Relaxed structures: CoCuAl2

In CoCuAl2, one Al atom in 16 was replaced by Si, Zn or Cd. All runs used one cell of 32 atoms, in which the atoms and the lattice relaxed.

Si substituting for Al in CoCuAl2 (P4/mmm), 1 in 16, spin-polarized, relaxed in PBEsol (doubtful: the cells may be in different spin or electronic states, so their differences needn't come from the stated change):
{"group": "I4mm", "cell": {"a": 8.059, "c": 11.824}, "sites": [["Al", "2a", 0, 0, 0.3854], ["Al", "2a", 0, 0, 0.6176], ["Al", "2a", 0, 0, 0.8799], ["Al", "4b", 0, 0.5, 0.118], ["Al", "4b", 0, 0.5, 0.3824], ["Al", "8c", 0.2483, 0.2483, 0.6179], ["Al", "8c", 0.25, 0.25, 0.8827], ["Co", "8d", 0, 0.2451, 0.0033], ["Co", "8d", 0, 0.251, 0.5003], ["Cu", "8d", 0, 0.2438, 0.2475], ["Cu", "8d", 0, 0.2505, 0.75], ["Si", "2a", 0, 0, 0.1103]]}

Zn substituting for Al in CoCuAl2 (P4/mmm), 1 in 16, spin-polarized, relaxed in PBEsol (doubtful: the cells may be in different spin or electronic states, so their differences needn't come from the stated change):
{"group": "I4mm", "cell": {"a": 8.061, "c": 11.868}, "sites": [["Al", "2a", 0, 0, 0.3832], ["Al", "2a", 0, 0, 0.6177], ["Al", "2a", 0, 0, 0.8845], ["Al", "4b", 0, 0.5, 0.1171], ["Al", "4b", 0, 0.5, 0.3826], ["Al", "8c", 0.2485, 0.2485, 0.1169], ["Al", "8c", 0.2498, 0.2498, 0.3826], ["Co", "8d", 0, 0.2497, 0.5004], ["Co", "8d", 0, 0.2518, 0.9982], ["Cu", "8d", 0, 0.2501, 0.7499], ["Cu", "8d", 0, 0.2504, 0.2504], ["Zn", "2a", 0, 0, 0.1216]]}

Cd substituting for Al in CoCuAl2 (P4/mmm), 1 in 16, spin-polarized, relaxed in PBEsol (doubtful: the cells may be in different spin or electronic states, so their differences needn't come from the stated change):
{"group": "I4mm", "cell": {"a": 8.097, "c": 11.966}, "sites": [["Al", "2a", 0, 0, 0.3816], ["Al", "2a", 0, 0, 0.617], ["Al", "2a", 0, 0, 0.8833], ["Al", "4b", 0, 0.5, 0.1147], ["Al", "4b", 0, 0.5, 0.385], ["Al", "8c", 0.2495, 0.2495, 0.6159], ["Al", "8c", 0.2496, 0.2496, 0.8825], ["Cd", "2a", 0, 0, 0.131], ["Co", "8d", 0, 0.2482, 0.4985], ["Co", "8d", 0, 0.2542, 0.9958], ["Cu", "8d", 0, 0.2516, 0.7497], ["Cu", "8d", 0, 0.2641, 0.2545]]}
